Relaxed structures: InAl5P3Sb3

In InAl5P3Sb3, one In atom in 4 was replaced by Zn, Cd or Pb. All runs used one cell of 48 atoms, in which the atoms and the lattice relaxed.

InAl5P3Sb3 (P3m1), relaxed in r2SCAN+rVV10:
{"group": "P3m1", "cell": {"a": 4.139, "c": 20.507}, "sites": [["Al", "1a", 0, 0, 0.4928], ["Al", "1b", "1/3", "2/3", 0.3445], ["Al", "1b", "1/3", "2/3", 0.8197], ["Al", "1c", "2/3", "1/3", 0.1656], ["Al", "1c", "2/3", "1/3", 0.6715], ["In", "1a", 0, 0, 0.0096], ["P", "1a", 0, 0, 0.1336], ["P", "1b", "1/3", "2/3", 0.4601], ["P", "1c", "2/3", "1/3", 0.7872], ["Sb", "1a", 0, 0, 0.6221], ["Sb", "1b", "1/3", "2/3", 0.9483], ["Sb", "1c", "2/3", "1/3", 0.295]]}

Zn substituting for In in InAl5P3Sb3 (P3m1), 1 in 4, spin-polarized, relaxed in r2SCAN:
{"group": "P3m1", "cell": {"a": 8.243, "c": 20.577}, "sites": [["Al", "1a", 0, 0, 0.4925], ["Al", "1b", "1/3", "2/3", 0.1655], ["Al", "1b", "1/3", "2/3", 0.6732], ["Al", "1c", "2/3", "1/3", 0.344], ["Al", "1c", "2/3", "1/3", 0.8193], ["Al", "3d", 0.0003, 0.5002, 0.4927], ["Al", "3d", 0.1662, 0.3324, 0.8212], ["Al", "3d", 0.1664, 0.3327, 0.3441], ["Al", "3d", 0.3299, 0.165, 0.1644], ["Al", "3d", 0.3333, 0.1666, 0.6716], ["In", "3d", 0.008, 0.504, 0.0091], ["P", "1a", 0, 0, 0.1297], ["P", "1b", "1/3", "2/3", 0.7891], ["P", "1c", "2/3", "1/3", 0.4597], ["P", "3d", 0.0002, 0.5001, 0.1328], ["P", "3d", 0.1666, 0.3332, 0.4595], ["P", "3d", 0.3331, 0.1666, 0.787], ["Sb", "1a", 0, 0, 0.6217], ["Sb", "1b", "1/3", "2/3", 0.2946], ["Sb", "1c", "2/3", "1/3", 0.9483], ["Sb", "3d", 0.0009, 0.5005, 0.6221], ["Sb", "3d", 0.1539, 0.3077, 0.9504], ["Sb", "3d", 0.3334, 0.1667, 0.2939], ["Zn", "1a", 0, 0, 0.0168]]}

Zn substituting for In in InAl5P3Sb3 (P3m1), 1 in 4, spin-polarized, relaxed in PBEsol:
{"group": "P3m1", "cell": {"a": 8.215, "c": 20.509}, "sites": [["Al", "1a", 0, 0, 0.4923], ["Al", "1b", "1/3", "2/3", 0.165], ["Al", "1b", "1/3", "2/3", 0.6737], ["Al", "1c", "2/3", "1/3", 0.3443], ["Al", "1c", "2/3", "1/3", 0.8194], ["Al", "3d", 0.0005, 0.5002, 0.4925], ["Al", "3d", 0.166, 0.332, 0.8212], ["Al", "3d", 0.1663, 0.3327, 0.344], ["Al", "3d", 0.3306, 0.1653, 0.164], ["Al", "3d", 0.3333, 0.1667, 0.6717], ["In", "3d", 0.0096, 0.5048, 0.0088], ["P", "1a", 0, 0, 0.1304], ["P", "1b", "1/3", "2/3", 0.7899], ["P", "1c", "2/3", "1/3", 0.4601], ["P", "3d", 0.0003, 0.5001, 0.1325], ["P", "3d", 0.1666, 0.3332, 0.4597], ["P", "3d", 0.3332, 0.1666, 0.7873], ["Sb", "1a", 0, 0, 0.6214], ["Sb", "1b", "1/3", "2/3", 0.2942], ["Sb", "1c", "2/3", "1/3", 0.9485], ["Sb", "3d", 0.0013, 0.5006, 0.6219], ["Sb", "3d", 0.1523, 0.3046, 0.9504], ["Sb", "3d", 0.3338, 0.1669, 0.2935], ["Zn", "1a", 0, 0, 0.0183]]}

Zn substituting for In in InAl5P3Sb3 (P3m1), 1 in 4, spin-polarized, relaxed in r2SCAN+rVV10:
{"group": "P3m1", "cell": {"a": 8.218, "c": 20.524}, "sites": [["Al", "1a", 0, 0, 0.4925], ["Al", "1b", "1/3", "2/3", 0.1653], ["Al", "1b", "1/3", "2/3", 0.6733], ["Al", "1c", "2/3", "1/3", 0.344], ["Al", "1c", "2/3", "1/3", 0.8193], ["Al", "3d", 0.0003, 0.5002, 0.4926], ["Al", "3d", 0.1662, 0.3324, 0.8213], ["Al", "3d", 0.1663, 0.3327, 0.3441], ["Al", "3d", 0.33, 0.165, 0.1642], ["Al", "3d", 0.3333, 0.1666, 0.6717], ["In", "3d", 0.0083, 0.5042, 0.0091], ["P", "1a", 0, 0, 0.1297], ["P", "1b", "1/3", "2/3", 0.7894], ["P", "1c", "2/3", "1/3", 0.4598], ["P", "3d", 0.0002, 0.5001, 0.1328], ["P", "3d", 0.1666, 0.3332, 0.4596], ["P", "3d", 0.3331, 0.1666, 0.7871], ["Sb", "1a", 0, 0, 0.6216], ["Sb", "1b", "1/3", "2/3", 0.2944], ["Sb", "1c", "2/3", "1/3", 0.9483], ["Sb", "3d", 0.001, 0.5005, 0.622], ["Sb", "3d", 0.1536, 0.3072, 0.9504], ["Sb", "3d", 0.3335, 0.1667, 0.2936], ["Zn", "1a", 0, 0, 0.017]]}

Cd substituting for In in InAl5P3Sb3 (P3m1), 1 in 4, spin-polarized, relaxed in r2SCAN:
{"group": "P3m1", "cell": {"a": 8.255, "c": 20.681}, "sites": [["Al", "1a", 0, 0, 0.4925], ["Al", "1b", "1/3", "2/3", 0.1658], ["Al", "1b", "1/3", "2/3", 0.671], ["Al", "1c", "2/3", "1/3", 0.3464], ["Al", "1c", "2/3", "1/3", 0.8189], ["Al", "3d", 0.0005, 0.5002, 0.4928], ["Al", "3d", 0.1666, 0.3333, 0.3445], ["Al", "3d", 0.1671, 0.3341, 0.8188], ["Al", "3d", 0.3331, 0.1665, 0.1669], ["Al", "3d", 0.3335, 0.1667, 0.6709], ["Cd", "1a", 0, 0, 0.0199], ["In", "3d", 0.0055, 0.5027, 0.0091], ["P", "1a", 0, 0, 0.1395], ["P", "1b", "1/3", "2/3", 0.7858], ["P", "1c", "2/3", "1/3", 0.4609], ["P", "3d", 0.0001, 0.5001, 0.1329], ["P", "3d", 0.1667, 0.3335, 0.4595], ["P", "3d", 0.3335, 0.1668, 0.7859], ["Sb", "1a", 0, 0, 0.6213], ["Sb", "1b", "1/3", "2/3", 0.2946], ["Sb", "1c", "2/3", "1/3", 0.9479], ["Sb", "3d", 0.0003, 0.5001, 0.6214], ["Sb", "3d", 0.1601, 0.3203, 0.947], ["Sb", "3d", 0.3355, 0.1678, 0.2956]]}

Cd substituting for In in InAl5P3Sb3 (P3m1), 1 in 4, spin-polarized, relaxed in PBEsol:
{"group": "P3m1", "cell": {"a": 8.227, "c": 20.608}, "sites": [["Al", "1a", 0, 0, 0.4922], ["Al", "1b", "1/3", "2/3", 0.1652], ["Al", "1b", "1/3", "2/3", 0.6717], ["Al", "1c", "2/3", "1/3", 0.3469], ["Al", "1c", "2/3", "1/3", 0.8191], ["Al", "3d", 0.0008, 0.5004, 0.4926], ["Al", "3d", 0.1666, 0.3332, 0.3443], ["Al", "3d", 0.1668, 0.3336, 0.8188], ["Al", "3d", 0.3335, 0.1668, 0.671], ["Al", "3d", 0.3342, 0.1671, 0.1664], ["Cd", "1a", 0, 0, 0.0218], ["In", "3d", 0.0074, 0.5037, 0.0086], ["P", "1a", 0, 0, 0.1405], ["P", "1b", "1/3", "2/3", 0.7868], ["P", "1c", "2/3", "1/3", 0.4616], ["P", "3d", 0.0003, 0.5001, 0.1324], ["P", "3d", 0.1667, 0.3334, 0.4596], ["P", "3d", 0.3336, 0.1668, 0.7862], ["Sb", "1a", 0, 0, 0.621], ["Sb", "1b", "1/3", "2/3", 0.2941], ["Sb", "1c", "2/3", "1/3", 0.9482], ["Sb", "3d", 0.0007, 0.5003, 0.6212], ["Sb", "3d", 0.158, 0.3159, 0.9472], ["Sb", "3d", 0.3362, 0.1681, 0.2952]]}

Cd substituting for In in InAl5P3Sb3 (P3m1), 1 in 4, spin-polarized, relaxed in r2SCAN+rVV10:
{"group": "P3m1", "cell": {"a": 8.231, "c": 20.629}, "sites": [["Al", "1a", 0, 0, 0.4924], ["Al", "1b", "1/3", "2/3", 0.1656], ["Al", "1b", "1/3", "2/3", 0.6712], ["Al", "1c", "2/3", "1/3", 0.3465], ["Al", "1c", "2/3", "1/3", 0.819], ["Al", "3d", 0.0005, 0.5003, 0.4927], ["Al", "3d", 0.1666, 0.3332, 0.3444], ["Al", "3d", 0.167, 0.3341, 0.8188], ["Al", "3d", 0.3332, 0.1666, 0.1667], ["Al", "3d", 0.3335, 0.1667, 0.671], ["Cd", "1a", 0, 0, 0.0201], ["In", "3d", 0.0057, 0.5029, 0.0091], ["P", "1a", 0, 0, 0.1396], ["P", "1b", "1/3", "2/3", 0.7861], ["P", "1c", "2/3", "1/3", 0.4611], ["P", "3d", 0.0001, 0.5001, 0.1328], ["P", "3d", 0.1667, 0.3334, 0.4595], ["P", "3d", 0.3335, 0.1668, 0.7861], ["Sb", "1a", 0, 0, 0.6212], ["Sb", "1b", "1/3", "2/3", 0.2944], ["Sb", "1c", "2/3", "1/3", 0.9479], ["Sb", "3d", 0.0003, 0.5002, 0.6213], ["Sb", "3d", 0.1599, 0.3197, 0.947], ["Sb", "3d", 0.3356, 0.1678, 0.2954]]}

Pb substituting for In in InAl5P3Sb3 (P3m1), 1 in 4, relaxed in r2SCAN:
48
Lattice="4.1501 -7.1884 0 -8.2521 0.0277 -0.0168 -0.0419 -0.0242 -20.6679" pbc="T T T"
Sb -4.38 -4.333 -19.55
Sb -1.644 -0.946 -19.605
Sb -0.404 -5.021 -19.542
Sb -5.946 -1.619 -19.55
Al -2.024 -1.164 -16.953
Al 0.004 -4.785 -16.913
Al -4.13 -4.729 -16.906
Al -6.164 -1.206 -16.906
P -2.075 -5.986 -16.289
P 2.072 -5.974 -16.254
P 0.008 -2.4 -16.254
P -4.08 -2.351 -16.227
Al -2.089 -5.994 -13.9
Al 2.062 -5.974 -13.872
Al -4.091 -2.357 -13.856
Al 0.004 -2.409 -13.872
Sb -0.01 -7.156 -12.858
Sb -6.171 -3.558 -12.868
Sb -2.056 -3.612 -12.857
Sb -0.044 -0.021 -12.848
Al -0.009 -7.18 -10.199
Al -6.199 -3.574 -10.205
Al -2.076 -3.599 -10.199
Al -0.031 -0.013 -10.184
P -4.14 -4.785 -9.52
P -0.012 -4.795 -9.528
P -6.218 -1.187 -9.52
P -2.101 -1.209 -9.531
Al -0.01 -4.793 -7.159
Al -2.119 -1.219 -7.157
Al -4.141 -4.793 -7.142
Al -6.225 -1.184 -7.142
Sb -2.067 -5.981 -6.118
Sb 2.035 -6.021 -6.135
Sb -4.178 -2.408 -6.105
Sb -0.051 -2.408 -6.136
Al -2.112 -6.007 -3.46
Al 2.018 -6.046 -3.485
Al -0.08 -2.411 -3.484
Al -4.17 -2.403 -3.441
P 1.978 -3.646 -2.846
P -0.072 -0.037 -2.839
P -2.121 -3.604 -2.749
P -4.185 -0.028 -2.749
In 1.617 -3.853 -0.352
Pb -3.445 -6.777 -0.236
In -2.107 -3.315 -0.188
In -3.926 -0.161 -0.187

Pb substituting for In in InAl5P3Sb3 (P3m1), 1 in 4, relaxed in r2SCAN+rVV10:
48
Lattice="4.1345 -7.1615 0 -8.2187 0.0291 -0.0194 -0.0485 -0.028 -20.6183" pbc="T T T"
Sb -1.614 -0.927 -19.557
Sb -0.431 -5.019 -19.488
Sb -4.373 -4.318 -19.511
Sb -5.926 -1.622 -19.51
Al 0.005 -4.767 -16.877
Al -4.112 -4.712 -16.874
Al -6.14 -1.199 -16.874
Al -2.019 -1.161 -16.919
P -2.067 -5.963 -16.256
P 2.064 -5.953 -16.219
P 0.007 -2.391 -16.219
P -4.064 -2.342 -16.197
Al -2.089 -5.976 -13.872
Al 2.052 -5.949 -13.841
Al 0.005 -2.403 -13.841
Al -4.07 -2.346 -13.83
Sb -0.014 -7.128 -12.827
Sb -2.048 -3.603 -12.827
Sb -6.142 -3.542 -12.837
Sb -0.053 -0.026 -12.813
Al -0.011 -7.154 -10.176
Al -6.177 -3.562 -10.184
Al -2.07 -3.587 -10.176
Al -0.035 -0.016 -10.158
P -4.127 -4.768 -9.499
P -0.014 -4.778 -9.508
P -6.197 -1.183 -9.499
P -2.098 -1.206 -9.509
Al -4.126 -4.777 -7.125
Al -0.009 -4.775 -7.143
Al -6.204 -1.178 -7.125
Al -2.118 -1.218 -7.14
Sb -2.057 -5.957 -6.099
Sb 2.025 -6.003 -6.115
Sb -4.169 -2.402 -6.083
Sb -0.056 -2.4 -6.115
Al -2.113 -5.989 -3.45
Al 2.002 -6.026 -3.471
Al -0.087 -2.408 -3.471
Al -4.161 -2.398 -3.428
P 1.964 -3.636 -2.837
P -0.083 -0.043 -2.831
P -2.12 -3.596 -2.739
P -4.178 -0.03 -2.74
In 1.59 -3.851 -0.352
Pb -3.399 -6.734 -0.256
In -2.096 -3.283 -0.187
In -3.893 -0.165 -0.188
